Computed properties of Mn2RuZnC (P4/mmm)

Mn2RuZnC was derived from Mn2CoZnC (P4/mmm) by replacing Co by Ru.

Method
We optimised the atoms and lattice with plane-wave PBEsol in VASP, keeping the symmetry. For comparison we relaxed it with the machine-learned potential PET-OMat-S and SCAN (VASP).

Computing times, on virtual CPUs of a shared Intel Xeon server
Method | k-points | One run
PBEsol (VASP) | 9×9×10 | not given
SCAN (VASP) | 9×9×10 | not given
PET-OMat-S | n/a | under 1 s on 1 CPU
PBEsol+DMFT (w2dynamics) | 16×16×16 | 13 min on 8 CPUs
One run is the wall time to compute the 5-atom cell from scratch, at fixed geometry with those k-points, plus any analysis of its bands, orbitals and charges, which differs between methods. DMFT's k-points and times are for primitive cells, which can have fewer atoms, and one run covers its bands and all the iterations of its loop.

The formation energy's elemental references include diamond-cubic C and antiferromagnetic fcc Mn. The anisotropy is the energy with the spins across an axis, as a mean over such directions, less that with them along it. Here that axis is the crystal's main axis of symmetry. It is the spin-orbit part alone, with no dipolar or shape energy, for a perfectly ordered crystal at 0 K, from the magnetic force theorem on a finer k-mesh than the one listed (in the first method, 17×17×16). In tests on 17 metals, PBEsol gave the measured sign for 16, but came within a factor of two for only 10. Bulk Mn2RuZnC was computed with parallel spins. At its relaxed geometry under PBEsol, the lower of two antiparallel starts ends about 90 meV per magnetic atom lower, so the moment, gap and stability given are not the ground state's.

Structure
Tetragonal, P4/mmm (No. 123), with a = 3.794 Å, c = 3.974 Å
C 1b (0, 0, 1/2)
Mn 2e (0, 1/2, 1/2)
Ru 1a (0, 0, 0)
Zn 1c (1/2, 1/2, 0)

Properties
Property | Method and value
Formation energy (eV/atom) | PBEsol gives 0.002, PET-OMat-S gives −0.050
Spin moment per atom (μB) | PBEsol gives 0.79, SCAN gives 1.30
Volume per atom (Å³) | PBEsol gives 11.44, PET-OMat-S gives 12.11
Magnetocrystalline anisotropy (positive for an easy axis), in meV/atom | PBEsol gives 0.205

It has no band gap in PBEsol, and the states at the Fermi level are mainly Mn d and Ru d. LDA in the program GPAW disagrees on the magnetocrystalline anisotropy (positive for an easy axis), giving 0.118 meV/atom. Dynamical mean-field theory (PBEsol+DMFT in w2dynamics; U = 6 eV and J = 0.76 eV on Mn d; U = 4.7 eV and J = 0.62 eV on Ru d) describes the paramagnet at 600 K. Such results depend on U and J. The paramagnet is a bad metal, in which d electrons of Mn scatter too strongly to form quasiparticles, so it has no mass enhancement. It has unscreened d moments of up to 2.2 μB.

Stability
At 0 K, PBEsol finds no imaginary vibration at the zone centre.